Relaxed structures: Rb2PdH4

In Rb2PdH4, one Rb atom in 8 was replaced by K, Cs or Ba. All runs used one cell of 28 atoms, in which the atoms and the lattice relaxed.

Rb2PdH4 (I4/mmm), relaxed in r2SCAN (our DFT code):
{"group": "I4/mmm", "cell": {"a": 6.075, "c": 8.072}, "sites": [["H", "8h", 0.1918, 0.1918, 0], ["Pd", "2a", 0, 0, 0], ["Rb", "4d", 0, 0.5, 0.25]]}

Rb2PdH4 (I4/mmm), relaxed in optB88-vdW (SIESTA):
{"group": "I4/mmm", "cell": {"a": 6.008, "c": 8.063}, "sites": [["H", "8h", 0.197, 0.197, 0], ["Pd", "2a", 0, 0, 0], ["Rb", "4d", 0, 0.5, 0.25]]}

K substituting for Rb in Rb2PdH4 (I4/mmm), 1 in 8, relaxed in r2SCAN (our DFT code):
{"group": "I-42m", "cell": {"a": 8.552, "c": 16.037}, "sites": [["H", "16j", 0.0543, 0.2461, 0.3792], ["H", "16j", 0.0605, 0.2525, 0.874], ["K", "2b", 0, 0, 0.5], ["Pd", "8i", 0.2468, 0.2468, 0.3766], ["Rb", "2a", 0, 0, 0], ["Rb", "4c", 0, 0.5, 0], ["Rb", "4d", 0, 0.5, 0.25], ["Rb", "4e", 0, 0, 0.2508]]}

K substituting for Rb in Rb2PdH4 (I4/mmm), 1 in 8, relaxed in PBEsol (our DFT code):
{"group": "I-42m", "cell": {"a": 8.467, "c": 15.909}, "sites": [["H", "16j", 0.0527, 0.2463, 0.3791], ["H", "16j", 0.0584, 0.2523, 0.8739], ["K", "2b", 0, 0, 0.5], ["Pd", "8i", 0.2471, 0.2471, 0.3765], ["Rb", "2a", 0, 0, 0], ["Rb", "4c", 0, 0.5, 0], ["Rb", "4d", 0, 0.5, 0.25], ["Rb", "4e", 0, 0, 0.2509]]}

K substituting for Rb in Rb2PdH4 (I4/mmm), 1 in 8, relaxed in HISS (our DFT code):
{"group": "I-42m", "cell": {"a": 8.615, "c": 15.901}, "sites": [["H", "16j", 0.0565, 0.2465, 0.379], ["H", "16j", 0.062, 0.2524, 0.874], ["K", "2b", 0, 0, 0.5], ["Pd", "8i", 0.2472, 0.2472, 0.3765], ["Rb", "2a", 0, 0, 0], ["Rb", "4c", 0, 0.5, 0], ["Rb", "4d", 0, 0.5, 0.25], ["Rb", "4e", 0, 0, 0.2509]]}

K substituting for Rb in Rb2PdH4 (I4/mmm), 1 in 8, relaxed in HSE06 (VASP):
{"group": "I-42m", "cell": {"a": 8.641, "c": 16.017}, "sites": [["H", "16j", 0.0565, 0.2464, 0.3791], ["H", "16j", 0.0621, 0.2524, 0.874], ["K", "2b", 0, 0, 0.5], ["Pd", "8i", 0.2471, 0.2471, 0.3765], ["Rb", "2a", 0, 0, 0], ["Rb", "4c", 0, 0.5, 0], ["Rb", "4d", 0, 0.5, 0.25], ["Rb", "4e", 0, 0, 0.2509]]}

K substituting for Rb in Rb2PdH4 (I4/mmm), 1 in 8, relaxed in optB88-vdW (SIESTA):
{"group": "I-42m", "cell": {"a": 8.461, "c": 16.0}, "sites": [["H", "16j", 0.0491, 0.2458, 0.3792], ["H", "16j", 0.0554, 0.2525, 0.8739], ["K", "2b", 0, 0, 0.5], ["Pd", "8i", 0.2467, 0.2467, 0.3765], ["Rb", "2a", 0, 0, 0], ["Rb", "4c", 0, 0.5, 0], ["Rb", "4d", 0, 0.5, 0.25], ["Rb", "4e", 0, 0, 0.2506]]}

Cs substituting for Rb in Rb2PdH4 (I4/mmm), 1 in 8, relaxed in r2SCAN (our DFT code):
{"group": "I-42m", "cell": {"a": 8.644, "c": 16.288}, "sites": [["Cs", "2b", 0, 0, 0.5], ["H", "16j", 0.0563, 0.2476, 0.877], ["H", "16j", 0.0627, 0.254, 0.369], ["Pd", "8i", 0.2467, 0.2467, 0.8731], ["Rb", "2a", 0, 0, 0], ["Rb", "4c", 0, 0.5, 0], ["Rb", "4d", 0, 0.5, 0.25], ["Rb", "4e", 0, 0, 0.2484]]}

Cs substituting for Rb in Rb2PdH4 (I4/mmm), 1 in 8, relaxed in PBEsol (our DFT code):
{"group": "I-42m", "cell": {"a": 8.551, "c": 16.138}, "sites": [["Cs", "2b", 0, 0, 0.5], ["H", "16j", 0.0548, 0.2479, 0.8772], ["H", "16j", 0.0603, 0.2535, 0.3693], ["Pd", "8i", 0.2472, 0.2472, 0.8733], ["Rb", "2a", 0, 0, 0], ["Rb", "4c", 0, 0.5, 0], ["Rb", "4d", 0, 0.5, 0.25], ["Rb", "4e", 0, 0, 0.2484]]}

Cs substituting for Rb in Rb2PdH4 (I4/mmm), 1 in 8, relaxed in HISS (our DFT code):
{"group": "I-42m", "cell": {"a": 8.705, "c": 16.137}, "sites": [["Cs", "2b", 0, 0, 0.5], ["H", "16j", 0.0585, 0.2478, 0.8772], ["H", "16j", 0.0641, 0.2536, 0.3691], ["Pd", "8i", 0.2471, 0.2471, 0.8732], ["Rb", "2a", 0, 0, 0], ["Rb", "4c", 0, 0.5, 0], ["Rb", "4d", 0, 0.5, 0.25], ["Rb", "4e", 0, 0, 0.2482]]}

Cs substituting for Rb in Rb2PdH4 (I4/mmm), 1 in 8, relaxed in HSE06 (VASP):
{"group": "I-42m", "cell": {"a": 8.734, "c": 16.259}, "sites": [["Cs", "2b", 0, 0, 0.5], ["H", "16j", 0.0585, 0.2478, 0.8771], ["H", "16j", 0.0643, 0.2536, 0.3692], ["Pd", "8i", 0.2471, 0.2471, 0.8732], ["Rb", "2a", 0, 0, 0], ["Rb", "4c", 0, 0.5, 0], ["Rb", "4d", 0, 0.5, 0.25], ["Rb", "4e", 0, 0, 0.2482]]}

Cs substituting for Rb in Rb2PdH4 (I4/mmm), 1 in 8, relaxed in optB88-vdW (SIESTA):
{"group": "I-42m", "cell": {"a": 8.539, "c": 16.271}, "sites": [["Cs", "2b", 0, 0, 0.5], ["H", "16j", 0.051, 0.2478, 0.877], ["H", "16j", 0.0571, 0.2539, 0.3694], ["Pd", "8i", 0.2469, 0.2469, 0.8733], ["Rb", "2a", 0, 0, 0], ["Rb", "4c", 0, 0.5, 0], ["Rb", "4d", 0, 0.5, 0.25], ["Rb", "4e", 0, 0, 0.2484]]}

Ba substituting for Rb in Rb2PdH4 (I4/mmm), 1 in 8, spin-polarized, relaxed in r2SCAN (our DFT code):
{"group": "I-42m", "cell": {"a": 8.472, "c": 16.282}, "sites": [["Ba", "2b", 0, 0, 0.5], ["H", "16j", 0.041, 0.2381, 0.3806], ["H", "16j", 0.0695, 0.2591, 0.8773], ["Pd", "8i", 0.2369, 0.2369, 0.3796], ["Rb", "2a", 0, 0, 0], ["Rb", "4c", 0, 0.5, 0], ["Rb", "4d", 0, 0.5, 0.25], ["Rb", "4e", 0, 0, 0.2435]]}

Ba substituting for Rb in Rb2PdH4 (I4/mmm), 1 in 8, spin-polarized, relaxed in PBEsol (our DFT code):
{"group": "I-42m", "cell": {"a": 8.367, "c": 16.181}, "sites": [["Ba", "2b", 0, 0, 0.5], ["H", "16j", 0.038, 0.2375, 0.3805], ["H", "16j", 0.0684, 0.2594, 0.8777], ["Pd", "8i", 0.2359, 0.2359, 0.38], ["Rb", "2a", 0, 0, 0], ["Rb", "4c", 0, 0.5, 0], ["Rb", "4d", 0, 0.5, 0.25], ["Rb", "4e", 0, 0, 0.2439]]}

Ba substituting for Rb in Rb2PdH4 (I4/mmm), 1 in 8, spin-polarized, relaxed in optB88-vdW (SIESTA):
{"group": "I-42m", "cell": {"a": 8.36, "c": 16.303}, "sites": [["Ba", "2b", 0, 0, 0.5], ["H", "16j", 0.0362, 0.2391, 0.38], ["H", "16j", 0.0625, 0.258, 0.8769], ["Pd", "8i", 0.2381, 0.2381, 0.3791], ["Rb", "2a", 0, 0, 0], ["Rb", "4c", 0, 0.5, 0], ["Rb", "4d", 0, 0.5, 0.25], ["Rb", "4e", 0, 0, 0.244]]}
